Relaxed structures from a DFT study of Ag on Sn's site in SnO2 (P42/mnm)

They can include metastable forms and reference structures, such as a clean host or a free molecule. Learned potentials proposed many of the starting structures, and made any amorphous part.

A periodic cell (48 O and 24 Sn atoms), relaxed in r2SCAN:
72
Lattice="9.5187 0 0 0 9.5187 0 0 0 9.6027" pbc="T T T"
Sn 0 0 0
Sn 4.759 0 0
O 1.456 1.456 0
O 6.215 1.456 0
O 3.303 3.303 0
O 8.063 3.303 0
Sn 0 4.759 0
Sn 4.759 4.759 0
O 1.456 6.215 0
O 6.215 6.215 0
O 3.303 8.063 0
O 8.063 8.063 0
O 3.836 0.924 1.6
O 8.595 0.924 1.6
Sn 2.38 2.38 1.6
Sn 7.139 2.38 1.6
O 0.924 3.836 1.6
O 5.683 3.836 1.6
O 3.836 5.683 1.6
O 8.595 5.683 1.6
Sn 2.38 7.139 1.6
Sn 7.139 7.139 1.6
O 0.924 8.595 1.6
O 5.683 8.595 1.6
Sn 0 0 3.201
Sn 4.759 0 3.201
O 1.456 1.456 3.201
O 6.215 1.456 3.201
O 3.303 3.303 3.201
O 8.063 3.303 3.201
Sn 0 4.759 3.201
Sn 4.759 4.759 3.201
O 1.456 6.215 3.201
O 6.215 6.215 3.201
O 3.303 8.063 3.201
O 8.063 8.063 3.201
O 3.836 0.924 4.801
O 8.595 0.924 4.801
Sn 2.38 2.38 4.801
Sn 7.139 2.38 4.801
O 0.924 3.836 4.801
O 5.683 3.836 4.801
O 3.836 5.683 4.801
O 8.595 5.683 4.801
Sn 2.38 7.139 4.801
Sn 7.139 7.139 4.801
O 0.924 8.595 4.801
O 5.683 8.595 4.801
Sn 0 0 6.402
Sn 4.759 0 6.402
O 1.456 1.456 6.402
O 6.215 1.456 6.402
O 3.303 3.303 6.402
O 8.063 3.303 6.402
Sn 0 4.759 6.402
Sn 4.759 4.759 6.402
O 1.456 6.215 6.402
O 6.215 6.215 6.402
O 3.303 8.063 6.402
O 8.063 8.063 6.402
O 3.836 0.924 8.002
O 8.595 0.924 8.002
Sn 2.38 2.38 8.002
Sn 7.139 2.38 8.002
O 0.924 3.836 8.002
O 5.683 3.836 8.002
O 3.836 5.683 8.002
O 8.595 5.683 8.002
Sn 2.38 7.139 8.002
Sn 7.139 7.139 8.002
O 0.924 8.595 8.002
O 5.683 8.595 8.002

A periodic cell (1 Ag, 48 O and 23 Sn atoms, charge -3), relaxed in r2SCAN:
72
Lattice="9.5187 0 0 0 9.5187 0 0 0 9.6027" pbc="T T T"
Ag 0.001 -0.001 -0.001
O 1.479 6.187 0.004
O 3.335 8.039 0.004
O 3.845 0.918 1.612
Sn 2.373 2.369 1.588
Sn 7.154 2.366 1.603
O 0.924 3.845 1.607
O 5.694 3.828 1.613
O 3.835 5.682 1.616
O 8.599 5.673 1.612
Sn 2.384 7.136 1.621
Sn 7.15 7.147 1.588
O 5.676 8.598 1.607
O 8.535 0.982 1.77
O 1.016 8.509 1.827
O 1.467 1.476 3.217
O 6.151 1.499 3.22
O 3.307 3.304 3.198
O 8.023 3.366 3.219
Sn 0.005 4.756 3.205
Sn 4.763 4.757 3.201
O 1.517 6.129 3.239
O 6.214 6.214 3.199
O 3.394 8 3.239
O 8.046 8.05 3.216
Sn 0.003 9.516 3.187
Sn 4.764 9.515 3.206
O 3.809 0.902 4.795
O 8.591 0.927 4.792
Sn 2.381 2.38 4.8
Sn 7.145 2.375 4.792
O 0.906 3.811 4.804
O 5.679 3.842 4.796
O 3.841 5.677 4.803
O 8.615 5.708 4.796
Sn 2.376 7.144 4.807
Sn 7.14 7.139 4.8
O 0.929 8.592 4.808
O 5.712 8.616 4.804
Sn 4.757 0.003 6.394
Sn 9.517 0.003 6.413
O 1.474 1.469 6.384
O 6.128 1.518 6.36
O 3.306 3.304 6.402
O 8.004 3.39 6.36
Sn 4.757 4.763 6.398
Sn 9.516 4.763 6.394
O 1.498 6.153 6.38
O 6.214 6.215 6.401
O 3.369 8.02 6.38
O 8.053 8.043 6.384
O 8.506 1.01 7.774
O 0.986 8.538 7.83
O 3.844 0.921 7.993
Sn 2.37 2.372 8.012
Sn 7.137 2.383 7.978
O 0.921 3.846 7.988
O 5.685 3.836 7.983
O 3.827 5.69 7.987
O 8.596 5.674 7.992
Sn 7.147 7.149 8.012
Sn 2.367 7.153 7.997
O 5.676 8.601 7.988
Sn 4.76 0 9.601
O 1.526 1.527 9.601
O 6.186 1.481 9.595
O 3.34 3.336 9.601
O 8.04 3.332 9.595
Sn 0.001 4.76 9.601
Sn 4.761 4.759 9.601
O 6.181 6.182 9.601
O 7.995 7.991 9.601

A periodic cell (1 Ag, 48 O and 23 Sn atoms, charge -1, atomic moments summing to 1.9 μB), relaxed in r2SCAN:
72
Lattice="9.5187 0 0 0 9.5187 0 0 0 9.6027" pbc="T T T"
O 3.841 0.923 1.604
Sn 2.373 2.372 1.595
Sn 7.146 2.373 1.598
O 0.926 3.842 1.604
O 5.688 3.833 1.601
O 3.833 5.685 1.601
O 8.594 5.676 1.604
Sn 2.374 7.145 1.599
Sn 7.147 7.146 1.595
O 5.68 8.596 1.604
O 8.571 0.944 1.676
O 0.95 8.574 1.676
Sn 0.002 -0.001 3.198
Sn 4.76 0.001 3.203
O 1.463 1.465 3.211
O 6.194 1.472 3.208
O 3.307 3.305 3.196
O 8.05 3.323 3.208
Sn 0.001 4.759 3.202
Sn 4.761 4.759 3.198
O 1.47 6.195 3.208
O 6.213 6.214 3.196
O 3.327 8.048 3.208
O 8.058 8.054 3.21
O 3.832 0.921 4.8
O 8.591 0.926 4.799
Sn 2.386 2.385 4.8
Sn 7.141 2.379 4.8
O 0.924 3.833 4.799
O 5.683 3.838 4.8
O 3.838 5.681 4.799
O 8.597 5.686 4.8
Sn 2.381 7.14 4.799
Sn 7.135 7.133 4.8
O 0.929 8.592 4.8
O 5.689 8.597 4.8
Sn 0 0.001 6.401
Sn 4.761 0 6.398
O 1.463 1.465 6.389
O 6.194 1.471 6.392
O 3.307 3.305 6.404
O 8.051 3.323 6.392
Sn 0.002 4.759 6.397
Sn 4.76 4.76 6.402
O 1.471 6.195 6.392
O 6.213 6.214 6.404
O 3.327 8.047 6.392
O 8.057 8.054 6.389
O 8.57 0.945 7.924
O 0.949 8.574 7.923
O 3.84 0.923 7.995
Sn 2.373 2.373 8.005
Sn 7.147 2.373 8.001
O 0.926 3.843 7.996
O 5.688 3.833 7.998
O 3.833 5.685 7.999
O 8.594 5.676 7.995
Sn 2.375 7.146 8.001
Sn 7.147 7.146 8.005
O 5.68 8.596 7.996
Ag 0.001 -0.001 9.601
Sn 4.76 0.001 9.601
O 1.49 1.495 9.601
O 6.202 1.466 9.601
O 3.316 3.313 9.601
O 8.056 3.316 9.601
Sn 0.001 4.76 9.601
Sn 4.761 4.759 9.601
O 1.465 6.203 9.601
O 6.204 6.206 9.602
O 8.032 8.023 9.602
O 3.319 8.053 9.601

A periodic cell (1 Ag, 48 O and 23 Sn atoms, charge +1), relaxed in r2SCAN:
72
Lattice="9.5187 0 0 0 9.5187 0 0 0 9.6027" pbc="T T T"
Sn 4.756 0.011 0
Ag 9.516 0.01 -0.001
O 1.42 1.44 0.001
O 6.204 1.472 0
O 3.274 3.288 0
O 8.061 3.315 0.001
Sn 4.757 4.77 0
Sn 9.515 4.771 0
O 1.454 6.224 0
O 6.24 6.253 0
O 3.305 8.07 0
O 8.1 8.097 -0.001
O 3.832 0.937 1.601
O 8.601 0.896 1.561
Sn 2.368 2.383 1.615
Sn 7.129 2.397 1.585
O 0.925 3.849 1.6
O 5.676 3.85 1.596
O 3.837 5.691 1.593
O 8.588 5.694 1.601
Sn 2.383 7.143 1.586
Sn 7.145 7.16 1.616
O 0.904 8.635 1.565
O 5.68 8.603 1.599
Sn 4.758 0.01 3.198
Sn 9.515 0.011 3.209
O 6.247 1.444 3.188
O 1.444 1.468 3.208
O 3.3 3.316 3.199
O 8.081 3.281 3.187
Sn 4.756 4.771 3.203
Sn 9.515 4.77 3.199
O 6.211 6.226 3.198
O 1.431 6.257 3.188
O 3.27 8.095 3.188
O 8.063 8.077 3.21
O 8.591 0.934 4.803
O 3.852 0.95 4.801
Sn 2.382 2.398 4.801
Sn 7.14 2.388 4.802
O 5.684 3.841 4.802
O 0.935 3.867 4.802
O 3.828 5.699 4.802
O 8.576 5.674 4.802
Sn 7.129 7.142 4.801
Sn 2.373 7.153 4.801
O 0.92 8.607 4.801
O 5.66 8.591 4.802
Sn 4.756 0.011 6.405
Sn 9.514 0.013 6.394
O 6.245 1.446 6.416
O 1.449 1.464 6.395
O 3.3 3.315 6.405
O 8.081 3.282 6.417
Sn 4.755 4.771 6.4
Sn 9.515 4.771 6.405
O 6.211 6.226 6.404
O 1.43 6.259 6.415
O 3.268 8.096 6.415
O 8.066 8.075 6.394
O 3.833 0.938 8.003
O 8.61 0.906 8.04
Sn 2.368 2.382 7.989
Sn 7.128 2.397 8.02
O 0.924 3.848 8.003
O 5.676 3.852 8.008
O 3.837 5.691 8.01
O 8.587 5.692 8.003
Sn 2.383 7.144 8.017
Sn 7.145 7.159 7.987
O 0.904 8.637 8.04
O 5.681 8.604 8.003

A periodic cell (1 Ag, 48 O and 23 Sn atoms, charge -2, atomic moments summing to 1 μB), relaxed in r2SCAN:
72
Lattice="9.5187 0 0 0 9.5187 0 0 0 9.6027" pbc="T T T"
O 1.476 6.19 0.005
O 3.332 8.043 0.004
O 3.836 0.913 1.607
Sn 2.365 2.36 1.592
Sn 7.153 2.366 1.597
O 0.92 3.833 1.602
O 5.689 3.832 1.598
O 3.84 5.678 1.601
O 8.605 5.682 1.607
Sn 2.385 7.135 1.619
Sn 7.16 7.154 1.592
O 5.688 8.601 1.602
O 8.553 0.965 1.738
O 1.008 8.516 1.809
O 1.465 1.476 3.217
O 6.16 1.495 3.21
O 3.307 3.304 3.192
O 8.026 3.358 3.21
Sn 0.006 4.755 3.204
Sn 4.762 4.758 3.197
O 1.518 6.132 3.233
O 6.214 6.214 3.192
O 3.391 8 3.233
O 8.046 8.052 3.216
Sn 0.008 9.511 3.196
Sn 4.765 9.514 3.204
O 3.811 0.902 4.794
O 8.588 0.93 4.787
Sn 2.388 2.386 4.8
Sn 7.141 2.379 4.791
O 0.906 3.812 4.806
O 5.677 3.844 4.796
O 3.843 5.675 4.804
O 8.616 5.707 4.794
Sn 2.38 7.14 4.808
Sn 7.134 7.132 4.8
O 0.932 8.589 4.812
O 5.71 8.616 4.806
Sn 4.756 0.005 6.396
Sn 9.512 0.007 6.404
O 1.474 1.467 6.383
O 6.131 1.518 6.366
O 3.306 3.305 6.408
O 8.003 3.387 6.366
Sn 4.758 4.761 6.402
Sn 9.515 4.764 6.396
O 1.495 6.161 6.39
O 6.214 6.215 6.408
O 3.361 8.024 6.39
O 8.055 8.043 6.383
O 8.513 1.003 7.791
O 0.967 8.554 7.861
O 3.833 0.918 7.997
Sn 2.361 2.364 8.008
Sn 7.136 2.384 7.98
O 0.916 3.837 7.993
O 5.68 3.841 7.998
O 3.831 5.687 8.001
O 8.601 5.685 7.997
Sn 2.367 7.153 8.003
Sn 7.156 7.159 8.007
O 5.685 8.605 7.993
Ag 0.001 0 9.601
Sn 4.76 0 9.601
O 1.49 1.491 9.601
O 6.189 1.477 9.595
O 3.316 3.314 9.601
O 8.044 3.329 9.595
Sn 0.001 4.76 9.601
Sn 4.76 4.759 9.601
O 6.205 6.205 9.601
O 8.03 8.027 9.601

A periodic cell (1 Ag, 48 O and 23 Sn atoms, atomic moments summing to 0.9 μB), relaxed in r2SCAN:
72
Lattice="9.5187 0 0 0 9.5187 0 0 0 9.6027" pbc="T T T"
O 6.212 1.465 0.005
O 8.059 3.316 0.004
O 3.838 0.928 1.593
Sn 2.366 2.369 1.603
Sn 7.141 2.385 1.608
O 0.922 3.837 1.6
O 5.685 3.843 1.59
O 3.84 5.687 1.59
O 8.6 5.69 1.593
Sn 2.377 7.149 1.571
Sn 7.158 7.161 1.603
O 0.9 8.621 1.576
O 5.689 8.602 1.6
O 8.574 0.96 1.672
Sn 4.759 0.01 3.196
Sn 9.51 0.017 3.198
O 1.473 1.452 3.209
O 6.199 1.478 3.214
O 3.311 3.304 3.19
O 8.048 3.328 3.214
Sn 4.766 4.76 3.194
Sn 9.516 4.767 3.196
O 1.447 6.236 3.177
O 6.222 6.216 3.189
O 3.289 8.078 3.176
O 8.074 8.056 3.209
O 3.847 0.93 4.805
O 8.599 0.928 4.813
Sn 2.393 2.39 4.797
Sn 7.145 2.382 4.811
O 0.933 3.845 4.789
O 5.688 3.839 4.806
O 3.841 5.685 4.788
O 8.595 5.679 4.805
Sn 2.384 7.142 4.784
Sn 7.136 7.133 4.797
O 0.93 8.596 4.781
O 5.681 8.593 4.789
O 6.239 1.444 6.418
O 1.454 1.47 6.385
O 3.307 3.308 6.404
O 8.081 3.287 6.418
Sn 0.012 4.757 6.398
Sn 4.763 4.763 6.399
O 1.48 6.196 6.381
O 6.218 6.219 6.404
O 3.33 8.045 6.381
O 8.056 8.072 6.385
Sn 0.019 9.507 6.397
Sn 4.769 9.513 6.398
O 0.959 8.567 7.921
O 3.84 0.921 7.993
O 8.629 0.903 8.018
Sn 2.371 2.364 7.991
Sn 7.151 2.374 8.022
O 0.929 3.834 8.001
O 5.689 3.837 8.004
O 3.845 5.681 8.004
O 8.606 5.687 7.994
Sn 2.387 7.138 7.988
Sn 7.163 7.155 7.991
O 5.69 8.596 8.001
Ag 0.006 0.004 9.598
Sn 4.765 0.003 9.598
O 1.443 1.434 9.598
O 3.288 3.286 9.598
Sn 0.005 4.762 9.598
Sn 4.764 4.762 9.598
O 1.468 6.207 9.59
O 6.241 6.238 9.599
O 3.318 8.058 9.59
O 8.088 8.092 9.597

A periodic cell (1 Ag, 96 O and 47 Sn atoms, charge -1, atomic moments summing to 1.9 μB), relaxed in r2SCAN:
144
Lattice="-9.5187 -9.5187 0 9.5187 -9.5187 0 0 -9.5187 9.6027" pbc="T T T"
O 1.491 -17.543 0
O -1.468 -15.718 0
Sn 0 -14.285 0
O -3.304 -12.822 0
O 1.452 -12.821 0
O -6.198 -10.987 0
O -1.453 -10.972 0
O 3.302 -10.971 0
Sn -4.766 -9.519 0
Sn 0 -9.519 0
Sn 4.766 -9.518 0
O -3.303 -8.067 0
O 1.453 -8.065 0
O 6.198 -8.05 0
O -6.201 -6.202 0
O -1.452 -6.217 0
O 3.304 -6.215 0
Sn -4.76 -4.759 0
Sn 0 -4.752 0
Sn 4.759 -4.76 0
O -3.317 -3.317 0
O 1.468 -3.319 0
O -1.49 -1.494 0
Ag 0 0 0
Sn -2.373 -16.664 1.601
Sn 2.373 -16.664 1.597
O -3.834 -15.203 1.601
O 0.927 -15.189 1.607
O -5.684 -13.353 1.601
O 3.832 -13.351 1.603
O -0.924 -13.347 1.599
Sn -7.146 -11.892 1.601
Sn -2.379 -11.897 1.601
Sn 2.38 -11.899 1.6
Sn 7.145 -11.892 1.597
O -3.828 -10.442 1.599
O 0.925 -10.443 1.599
O 5.671 -10.445 1.607
O -5.671 -8.592 1.607
O -0.925 -8.594 1.599
O 3.828 -8.595 1.599
Sn -2.38 -7.139 1.6
Sn 2.379 -7.14 1.601
O -3.832 -5.686 1.603
O 0.924 -5.691 1.599
O -0.927 -3.849 1.607
O -0.95 -18.091 1.676
O -8.57 -10.466 1.675
O -1.462 -20.501 3.212
Sn 0 -19.037 3.191
O -3.327 -17.566 3.211
O 1.462 -17.574 3.212
O -6.214 -15.733 3.201
O -1.471 -15.711 3.211
O 3.307 -15.731 3.198
Sn -4.759 -14.278 3.201
Sn -0.004 -14.275 3.202
Sn 4.759 -14.278 3.2
O -8.048 -12.845 3.211
O -3.305 -12.823 3.201
O 1.453 -12.821 3.2
O 6.212 -12.825 3.198
O -6.192 -10.99 3.211
O -1.455 -10.974 3.2
O 3.303 -10.972 3.2
Sn -4.757 -9.522 3.202
Sn 0 -9.519 3.202
Sn 4.756 -9.515 3.202
O -3.303 -8.065 3.2
O 1.455 -8.063 3.2
O -1.453 -6.216 3.2
Sn 0.003 -4.762 3.202
Sn 2.378 -21.416 4.801
O 0.925 -19.962 4.809
O -0.926 -18.113 4.809
O 3.834 -18.113 4.8
Sn -7.137 -16.656 4.803
Sn -2.379 -16.659 4.801
Sn 2.381 -16.656 4.799
O -3.835 -15.202 4.803
O 0.925 -15.203 4.8
O 5.683 -15.202 4.799
O -5.684 -13.354 4.803
O -0.925 -13.353 4.803
O 3.835 -13.354 4.799
O 8.594 -13.353 4.8
Sn -2.382 -11.9 4.803
Sn 2.378 -11.897 4.801
Sn 7.137 -11.9 4.799
O -3.834 -10.443 4.803
O 0.925 -10.444 4.793
O 5.685 -10.443 4.799
O -0.925 -8.594 4.793
O 3.834 -8.594 4.803
Sn -2.379 -7.14 4.801
O 0.925 -5.684 4.803
Sn -0.004 -23.794 6.401
O 1.453 -22.34 6.402
O -1.456 -20.493 6.403
O 3.303 -20.491 6.402
Sn -4.757 -19.041 6.401
Sn 0 -19.037 6.401
Sn 4.757 -19.034 6.401
O -3.303 -17.584 6.402
O 1.455 -17.582 6.403
O 6.192 -17.567 6.392
O -6.212 -15.731 6.404
O -1.453 -15.735 6.402
O 3.304 -15.733 6.402
O 8.048 -15.711 6.392
Sn -4.76 -14.278 6.403
Sn 0.003 -14.281 6.401
Sn 4.759 -14.278 6.402
O -3.307 -12.825 6.404
O 1.471 -12.845 6.392
O 6.214 -12.823 6.402
O -1.462 -10.982 6.39
O 3.327 -10.99 6.392
Sn 0 -9.519 6.411
O 1.462 -8.056 6.39
O 8.57 -18.09 7.927
O 0.95 -10.466 7.926
O 0.927 -24.707 7.995
O -0.924 -22.866 8.004
O 3.832 -22.87 8
Sn -2.379 -21.416 8.002
Sn 2.38 -21.417 8.002
O -3.828 -19.961 8.004
O 0.925 -19.962 8.003
O 5.671 -19.964 7.996
O -5.671 -18.111 7.995
O -0.925 -18.113 8.003
O 3.828 -18.114 8.004
Sn -7.145 -16.664 8.005
Sn -2.38 -16.657 8.002
Sn 2.379 -16.659 8.002
Sn 7.146 -16.664 8.002
O -3.833 -15.205 8
O 0.923 -15.209 8.004
O 5.684 -15.203 8.001
O -0.927 -13.367 7.995
O 3.834 -13.354 8.001
Sn -2.374 -11.893 8.005
Sn 2.373 -11.892 8.002

A periodic cell (96 O and 48 Sn atoms), relaxed in r2SCAN:
144
Lattice="-9.5187 -9.5187 0 9.5187 -9.5187 0 0 -9.5187 9.6027" pbc="T T T"
O -1.455 -15.733 0
Sn 0 -14.278 0
O -3.304 -12.823 0
O 1.455 -12.823 0
O -6.214 -10.973 0
O -1.455 -10.974 0
O 3.305 -10.973 0
Sn -4.759 -9.519 0
Sn 0 -9.519 0
Sn 4.759 -9.519 0
O -8.064 -8.064 0
O -3.305 -8.064 0
O 1.455 -8.064 0
O 6.214 -8.064 0
O -6.214 -6.214 0
O -1.455 -6.214 0
O 3.304 -6.214 0
Sn -4.759 -4.759 0
Sn 0 -4.759 0
Sn 4.759 -4.759 0
O -3.304 -3.304 0
O 1.455 -3.305 0
O -1.455 -1.455 0
Sn 0 0 0
O -0.925 -18.113 1.6
Sn -2.38 -16.658 1.6
Sn 2.38 -16.658 1.601
O -3.834 -15.203 1.6
O 0.925 -15.203 1.6
O -5.684 -13.353 1.6
O -0.925 -13.353 1.601
O 3.834 -13.353 1.6
Sn -7.139 -11.898 1.6
Sn -2.38 -11.898 1.601
Sn 2.38 -11.898 1.6
Sn 7.139 -11.898 1.601
O -8.594 -10.443 1.6
O -3.834 -10.443 1.6
O 0.925 -10.444 1.6
O 5.684 -10.443 1.6
O -5.684 -8.594 1.6
O -0.925 -8.594 1.601
O 3.835 -8.594 1.601
Sn -2.38 -7.139 1.6
Sn 2.38 -7.139 1.601
O -3.834 -5.684 1.6
O 0.925 -5.684 1.6
O -0.925 -3.835 1.601
O -1.455 -20.492 3.201
Sn 0 -19.037 3.201
O -3.305 -17.582 3.201
O 1.455 -17.582 3.201
O -6.214 -15.733 3.201
O -1.455 -15.733 3.201
O 3.305 -15.733 3.201
Sn -4.759 -14.278 3.201
Sn 0 -14.278 3.201
Sn 4.759 -14.278 3.201
O -8.064 -12.823 3.201
O -3.305 -12.823 3.201
O 1.455 -12.823 3.201
O 6.214 -12.823 3.201
O -6.214 -10.974 3.201
O -1.455 -10.974 3.201
O 3.304 -10.974 3.201
Sn -4.759 -9.519 3.201
Sn 0 -9.519 3.201
Sn 4.759 -9.519 3.201
O -3.304 -8.064 3.201
O 1.455 -8.064 3.201
O -1.455 -6.214 3.201
Sn 0 -4.759 3.201
O 0.925 -19.962 4.801
O -0.925 -18.113 4.801
O 3.834 -18.113 4.801
Sn -2.38 -16.658 4.801
Sn 2.38 -16.658 4.801
O -3.835 -15.203 4.801
O 0.925 -15.203 4.801
O 5.684 -15.203 4.801
O -5.684 -13.353 4.801
O -0.925 -13.353 4.801
O 3.834 -13.353 4.801
O 8.594 -13.353 4.801
Sn -7.139 -11.898 4.801
Sn -2.38 -11.898 4.801
Sn 2.38 -11.898 4.801
Sn 7.139 -11.898 4.801
O -3.834 -10.444 4.801
O 0.925 -10.443 4.801
O 5.684 -10.444 4.801
O -0.925 -8.594 4.801
O 3.834 -8.594 4.801
Sn -2.38 -7.139 4.801
Sn 2.38 -7.139 4.801
O 0.925 -5.684 4.801
Sn 0 -23.797 6.402
O 1.455 -22.342 6.402
O -1.455 -20.492 6.402
O 3.304 -20.492 6.402
Sn -4.759 -19.037 6.402
Sn 0 -19.037 6.402
Sn 4.759 -19.037 6.402
O -3.304 -17.582 6.402
O 1.455 -17.582 6.402
O 6.214 -17.582 6.402
O -6.214 -15.733 6.402
O -1.455 -15.733 6.402
O 3.304 -15.733 6.402
O 8.064 -15.733 6.402
Sn -4.759 -14.278 6.402
Sn 0 -14.278 6.402
Sn 4.759 -14.278 6.402
O -3.305 -12.823 6.402
O 1.455 -12.823 6.402
O 6.214 -12.823 6.402
O -1.455 -10.974 6.402
O 3.305 -10.974 6.402
Sn 0 -9.519 6.402
O 1.455 -8.064 6.402
O 0.925 -24.721 8.002
O -0.925 -22.872 8.002
O 3.834 -22.872 8.002
Sn -2.38 -21.417 8.002
Sn 2.38 -21.417 8.003
O -3.834 -19.962 8.002
O 0.925 -19.962 8.002
O 5.684 -19.962 8.002
O -5.684 -18.113 8.002
O -0.925 -18.113 8.002
O 3.834 -18.113 8.002
O 8.594 -18.113 8.002
Sn -7.139 -16.658 8.002
Sn -2.38 -16.658 8.003
Sn 2.38 -16.658 8.002
Sn 7.139 -16.658 8.003
O -3.835 -15.203 8.002
O 0.925 -15.203 8.002
O 5.684 -15.203 8.002
O -0.925 -13.353 8.002
O 3.834 -13.353 8.002
Sn -2.38 -11.898 8.002
Sn 2.38 -11.898 8.003
O 0.925 -10.444 8.002

A periodic cell (1 Ag, 96 O and 47 Sn atoms, charge +1), relaxed in r2SCAN:
144
Lattice="-9.5187 -9.5187 0 9.5187 -9.5187 0 0 -9.5187 9.6027" pbc="T T T"
O 1.424 -17.608 0
O -1.452 -15.734 0
Sn 0.005 -14.277 0
O -3.306 -12.824 0
O 1.459 -12.827 0
O -6.212 -10.974 0
O -1.455 -10.974 0
O 3.309 -10.978 0
Sn -4.758 -9.515 0
Sn 0 -9.519 0
Sn 4.758 -9.523 0
O -3.309 -8.059 0
O 1.455 -8.064 0
O 6.212 -8.063 0
O -6.242 -6.243 0
O -1.459 -6.211 0
O 3.306 -6.214 0
Sn -4.759 -4.76 0
Sn -0.005 -4.76 0
Sn 4.759 -4.76 0
O -3.277 -3.276 0
O 1.453 -3.304 0
O -1.423 -1.431 -0.001
Ag 0 0 0
O -0.914 -18.139 1.572
Sn 2.373 -16.665 1.618
Sn -2.391 -16.647 1.587
O -3.836 -15.201 1.601
O 0.926 -15.212 1.599
O -5.683 -13.355 1.6
O -0.924 -13.359 1.601
O 3.838 -13.357 1.594
Sn -7.128 -11.909 1.587
Sn -2.38 -11.899 1.598
Sn 2.379 -11.898 1.6
Sn 7.146 -11.891 1.618
O -8.61 -10.422 1.571
O -3.84 -10.443 1.601
O 0.925 -10.444 1.6
O 5.694 -10.443 1.599
O -5.694 -8.594 1.599
O -0.925 -8.594 1.6
O 3.84 -8.595 1.601
Sn -2.378 -7.141 1.6
Sn 2.38 -7.139 1.598
O -3.837 -5.681 1.594
O 0.924 -5.679 1.601
O -0.926 -3.826 1.599
O -1.449 -20.489 3.208
Sn 0 -19.038 3.212
O -3.279 -17.6 3.186
O 1.448 -17.587 3.207
O -1.436 -15.76 3.186
O -6.212 -15.731 3.197
O 3.303 -15.735 3.205
Sn -4.759 -14.278 3.201
Sn 0.006 -14.279 3.2
Sn 4.76 -14.278 3.202
O -8.083 -12.797 3.186
O -3.306 -12.824 3.197
O 1.459 -12.825 3.202
O 6.215 -12.822 3.205
O -6.24 -10.955 3.186
O -1.454 -10.974 3.198
O 3.307 -10.978 3.202
Sn -4.76 -9.513 3.2
Sn 0 -9.519 3.197
Sn 4.76 -9.525 3.2
O -3.306 -8.06 3.202
O 1.455 -8.064 3.198
O -1.459 -6.213 3.202
Sn -0.006 -4.759 3.2
Sn -2.381 -21.42 4.81
O 0.925 -19.962 4.799
O -5.679 -18.109 4.797
O -0.926 -18.113 4.799
O 3.839 -18.11 4.806
Sn -2.378 -16.658 4.799
Sn 2.381 -16.657 4.81
O -8.591 -15.198 4.797
O -3.832 -15.204 4.798
O 0.929 -15.198 4.806
O 5.686 -15.205 4.805
O -5.686 -13.351 4.798
O -0.928 -13.359 4.797
O 3.833 -13.352 4.805
O 8.591 -13.359 4.806
Sn -7.14 -11.897 4.799
Sn -2.381 -11.9 4.793
Sn 2.378 -11.898 4.803
O -3.839 -10.446 4.797
O 0.926 -10.444 4.804
O 5.68 -10.447 4.805
O -0.925 -8.595 4.804
Sn -2.378 -7.141 4.803
Sn 2.381 -7.137 4.792
Sn 0.006 -23.798 6.403
O 1.459 -22.343 6.401
O -1.455 -20.493 6.404
O 3.306 -20.497 6.401
Sn -4.76 -19.032 6.403
Sn 0 -19.038 6.405
Sn 4.761 -19.043 6.403
O -3.306 -17.578 6.4
O 1.454 -17.583 6.404
O 6.24 -17.601 6.416
O 8.083 -15.76 6.416
O -6.215 -15.735 6.398
O -1.459 -15.732 6.401
O 3.306 -15.732 6.406
Sn -4.76 -14.278 6.4
Sn -0.006 -14.277 6.403
Sn 4.759 -14.278 6.402
O -3.303 -12.821 6.398
O 1.436 -12.797 6.417
O 6.212 -12.825 6.406
O -1.449 -10.969 6.395
O 3.279 -10.956 6.416
Sn 0 -9.519 6.391
O 1.449 -8.068 6.395
O 0.926 -24.73 8.004
O -0.924 -22.878 8.002
O 3.838 -22.876 8.009
Sn -2.38 -21.418 8.005
Sn 2.379 -21.416 8.003
O -3.84 -19.961 8.002
O 0.925 -19.963 8.002
O 5.694 -19.962 8.004
O -5.694 -18.113 8.004
O -0.925 -18.113 8.002
O 3.839 -18.114 8.001
O 8.61 -18.134 8.031
Sn -7.146 -16.665 7.985
Sn -2.378 -16.659 8.003
Sn 2.38 -16.658 8.004
Sn 7.127 -16.647 8.015
O -3.838 -15.2 8.008
O 0.924 -15.197 8.002
O 5.683 -15.201 8.002
O 3.836 -13.355 8.002
O -0.926 -13.345 8.004
Sn -2.373 -11.892 7.985
Sn 2.391 -11.91 8.016
O 0.912 -10.42 8.03
